Relaxed structures: SrTe

Hydrostatic pressure was applied to SrTe. The atoms and the lattice relaxed at each pressure.

SrTe (P63/mmc), relaxed in LDA (Quantum ESPRESSO):
{"group": "P6_3/mmc", "cell": {"a": 4.537, "c": 7.912}, "sites": [["Sr", "2a", 0, 0, 0], ["Te", "2c", "1/3", "2/3", 0.25]]}

SrTe (P63/mmc), relaxed in r2SCAN+D3(BJ) (our DFT code):
{"group": "P6_3/mmc", "cell": {"a": 4.63, "c": 8.063}, "sites": [["Sr", "2a", 0, 0, 0], ["Te", "2c", "1/3", "2/3", 0.25]]}

SrTe (P63/mmc), relaxed in optB88-vdW (SIESTA):
{"group": "P6_3/mmc", "cell": {"a": 4.651, "c": 8.097}, "sites": [["Sr", "2a", 0, 0, 0], ["Te", "2c", "1/3", "2/3", 0.25]]}

SrTe (P63/mmc), at 1.5 GPa, relaxed in HSE06 (our DFT code):
{"group": "P6_3/mmc", "cell": {"a": 4.586, "c": 8.011}, "sites": [["Sr", "2a", 0, 0, 0], ["Te", "2c", "1/3", "2/3", 0.25]]}

SrTe (P63/mmc), at 1.5 GPa, relaxed in PBEsol (VASP):
{"group": "P6_3/mmc", "cell": {"a": 4.53, "c": 7.94}, "sites": [["Sr", "2a", 0, 0, 0], ["Te", "2c", "1/3", "2/3", 0.25]]}

SrTe (P63/mmc), at 1.5 GPa, relaxed in LDA (Quantum ESPRESSO):
{"group": "P6_3/mmc", "cell": {"a": 4.477, "c": 7.839}, "sites": [["Sr", "2a", 0, 0, 0], ["Te", "2c", "1/3", "2/3", 0.25]]}

SrTe (P63/mmc), at 1.5 GPa, relaxed in r2SCAN+D3(BJ) (our DFT code):
{"group": "P6_3/mmc", "cell": {"a": 4.566, "c": 7.979}, "sites": [["Sr", "2a", 0, 0, 0], ["Te", "2c", "1/3", "2/3", 0.25]]}

SrTe (P63/mmc), at 1.5 GPa, relaxed in optB88-vdW (SIESTA):
{"group": "P6_3/mmc", "cell": {"a": 4.588, "c": 8.012}, "sites": [["Sr", "2a", 0, 0, 0], ["Te", "2c", "1/3", "2/3", 0.25]]}

SrTe (P63/mmc), at 3 GPa, relaxed in HSE06 (our DFT code):
{"group": "P6_3/mmc", "cell": {"a": 4.527, "c": 7.938}, "sites": [["Sr", "2a", 0, 0, 0], ["Te", "2c", "1/3", "2/3", 0.25]]}

SrTe (P63/mmc), at 3 GPa, relaxed in PBEsol (VASP):
{"group": "P6_3/mmc", "cell": {"a": 4.473, "c": 7.872}, "sites": [["Sr", "2a", 0, 0, 0], ["Te", "2c", "1/3", "2/3", 0.25]]}

SrTe (P63/mmc), at 3 GPa, relaxed in r2SCAN (our DFT code):
{"group": "P6_3/mmc", "cell": {"a": 4.538, "c": 7.946}, "sites": [["Sr", "2a", 0, 0, 0], ["Te", "2c", "1/3", "2/3", 0.25]]}

SrTe (P63/mmc), at 3 GPa, relaxed in LDA (Quantum ESPRESSO):
{"group": "P6_3/mmc", "cell": {"a": 4.425, "c": 7.777}, "sites": [["Sr", "2a", 0, 0, 0], ["Te", "2c", "1/3", "2/3", 0.25]]}

SrTe (P63/mmc), at 3 GPa, relaxed in r2SCAN+D3(BJ) (our DFT code):
{"group": "P6_3/mmc", "cell": {"a": 4.51, "c": 7.909}, "sites": [["Sr", "2a", 0, 0, 0], ["Te", "2c", "1/3", "2/3", 0.25]]}

SrTe (P63/mmc), at 3 GPa, relaxed in optB88-vdW (SIESTA):
{"group": "P6_3/mmc", "cell": {"a": 4.531, "c": 7.933}, "sites": [["Sr", "2a", 0, 0, 0], ["Te", "2c", "1/3", "2/3", 0.25]]}

SrTe (P63/mmc), at 4.5 GPa, relaxed in HSE06 (our DFT code):
{"group": "P6_3/mmc", "cell": {"a": 4.476, "c": 7.876}, "sites": [["Sr", "2a", 0, 0, 0], ["Te", "2c", "1/3", "2/3", 0.25]]}

SrTe (P63/mmc), at 4.5 GPa, relaxed in PBEsol (VASP):
{"group": "P6_3/mmc", "cell": {"a": 4.423, "c": 7.814}, "sites": [["Sr", "2a", 0, 0, 0], ["Te", "2c", "1/3", "2/3", 0.25]]}

SrTe (P63/mmc), at 4.5 GPa, relaxed in r2SCAN (our DFT code):
{"group": "P6_3/mmc", "cell": {"a": 4.487, "c": 7.883}, "sites": [["Sr", "2a", 0, 0, 0], ["Te", "2c", "1/3", "2/3", 0.25]]}

SrTe (P63/mmc), at 4.5 GPa, relaxed in LDA (Quantum ESPRESSO):
{"group": "P6_3/mmc", "cell": {"a": 4.379, "c": 7.724}, "sites": [["Sr", "2a", 0, 0, 0], ["Te", "2c", "1/3", "2/3", 0.25]]}

SrTe (P63/mmc), at 4.5 GPa, relaxed in r2SCAN+D3(BJ) (our DFT code):
{"group": "P6_3/mmc", "cell": {"a": 4.461, "c": 7.849}, "sites": [["Sr", "2a", 0, 0, 0], ["Te", "2c", "1/3", "2/3", 0.25]]}

SrTe (P63/mmc), at 4.5 GPa, relaxed in optB88-vdW (SIESTA):
{"group": "P6_3/mmc", "cell": {"a": 4.48, "c": 7.886}, "sites": [["Sr", "2a", 0, 0, 0], ["Te", "2c", "1/3", "2/3", 0.25]]}

SrTe (P63/mmc), at 6 GPa, relaxed in HSE06 (our DFT code):
{"group": "P6_3/mmc", "cell": {"a": 4.43, "c": 7.822}, "sites": [["Sr", "2a", 0, 0, 0], ["Te", "2c", "1/3", "2/3", 0.25]]}

SrTe (P63/mmc), at 6 GPa, relaxed in PBEsol (VASP):
{"group": "P6_3/mmc", "cell": {"a": 4.379, "c": 7.764}, "sites": [["Sr", "2a", 0, 0, 0], ["Te", "2c", "1/3", "2/3", 0.25]]}

SrTe (P63/mmc), at 6 GPa, relaxed in r2SCAN (our DFT code):
{"group": "P6_3/mmc", "cell": {"a": 4.442, "c": 7.828}, "sites": [["Sr", "2a", 0, 0, 0], ["Te", "2c", "1/3", "2/3", 0.25]]}

SrTe (P63/mmc), at 6 GPa, relaxed in LDA (Quantum ESPRESSO):
{"group": "P6_3/mmc", "cell": {"a": 4.338, "c": 7.677}, "sites": [["Sr", "2a", 0, 0, 0], ["Te", "2c", "1/3", "2/3", 0.25]]}

SrTe (P63/mmc), at 6 GPa, relaxed in r2SCAN+D3(BJ) (our DFT code):
{"group": "P6_3/mmc", "cell": {"a": 4.417, "c": 7.797}, "sites": [["Sr", "2a", 0, 0, 0], ["Te", "2c", "1/3", "2/3", 0.25]]}

SrTe (P63/mmc), at 6 GPa, relaxed in optB88-vdW (SIESTA):
{"group": "P6_3/mmc", "cell": {"a": 4.436, "c": 7.823}, "sites": [["Sr", "2a", 0, 0, 0], ["Te", "2c", "1/3", "2/3", 0.25]]}
